Relaxed structures: Mg2SSe

The S and Se atoms of Mg2SSe were arranged in different patterns on the sites that they share. All patterns used one cell of 16 atoms with 8 of these sites, and the atoms and the lattice relaxed.

Mg2SSe (Ima2), relaxed in r2SCAN (VASP):
{"group": "Ima2", "cell": {"a": 8.192, "b": 8.195, "c": 11.593}, "sites": [["Mg", "4b", 0.25, 0.0056, 0.1284], ["Mg", "4b", 0.25, 0.0069, 0.6214], ["Mg", "8c", 0.0065, 0.2427, 0.375], ["S", "4a", 0, 0, 0.2494], ["S", "4b", 0.25, 0.2486, 0], ["Se", "4a", 0, 0, 0.7509], ["Se", "4b", 0.25, 0.7493, 0.4998]]}

Mg2SSe (F-43m), relaxed in r2SCAN (VASP):
{"group": "F-43m", "cell": {"a": 11.59}, "sites": [["Mg", "4c", 0.25, 0.25, 0.25], ["Mg", "4d", 0.25, 0.25, 0.75], ["Mg", "24f", 0, 0, 0.2572], ["S", "16e", 0.1254, 0.1254, 0.6254], ["Se", "16e", 0.1242, 0.1242, 0.1242]]}
